MgSiSbAs (I212121)

MgSiSbAs was modelled from CdSiAs2 (I-42d) by replacing 50% of the As by Sb in an ordered pattern, then replacing Cd by Mg.

How was it computed?
We optimised the atoms and lattice with plane-wave r2SCAN in VASP, keeping the symmetry. We then ran the hybrid HSE06 (VASP) on the result. For comparison we relaxed it with PBEsol (Quantum ESPRESSO).

Computing times, on virtual CPUs of a shared Intel Xeon server
Method | k-points | One run
r2SCAN (VASP) | 5×5×5 | not given
r2SCAN (GPAW) | 5×5×5 | 5.1 min on 6 CPUs
PBEsol (Quantum ESPRESSO) | 5×5×5 | not given
TASK (VASP) | 5×5×5 | not given
PBE0 (VASP) | 3×3×3 | not given
HSE06 (VASP) | 3×3×3 | not given
One run is the wall time to compute the 8-atom cell from scratch, at fixed geometry with those k-points, plus any analysis of its bands, orbitals and charges, which differs between methods.

Spin-orbit coupling is left out of the properties listed below, though the crystal holds Sb.

Where are the atoms?
data_MgSiSbAs
_symmetry_space_group_name_H-M 'I212121'
_symmetry_Int_Tables_number 24
_cell_length_a 6.074
_cell_length_b 6.216
_cell_length_c 11.285
_cell_angle_alpha 90
_cell_angle_beta 90
_cell_angle_gamma 90
loop_
_atom_site_label
_atom_site_fract_x
_atom_site_fract_y
_atom_site_fract_z
Si1 0 0.25 0.1165
As1 0.25 0.4575 0
Sb1 0.2279 0 0.25
Mg1 0 0.25 0.608

Mg has 2 As at 2.66 and 2 Sb at 2.78 Å; Si has 2 As at 2.39 and 2 Sb at 2.57 Å.

What does the calculation predict?
Property | r2SCAN | HSE06 | PBEsol
Band gap (eV) | 1.01 | 1.27 | 0.56
Formation energy (eV/atom) | −0.238 | n/a | −0.132
Volume per atom (Å³) | 26.63 | n/a | 26.37
Harmonic-mean electron mass (m_e) | 0.190 | n/a | 0.135
Harmonic-mean hole mass (m_e) | 0.21 | n/a | 0.16

In r2SCAN the gap is direct; the valence edge is mainly As p and Sb p. PBE0 typically makes a semiconductor's gap 0.5 eV too wide. The hybrid PBE0 in the program VASP disagrees on the band gap, giving 1.87 eV. TASK in the program VASP disagrees on the band gap, giving 1.65 eV.

What is known of its stability?
At 0 K, the machine-learned potential PET-MAD-S 1.6 finds no imaginary vibration in a supercell of 64 atoms.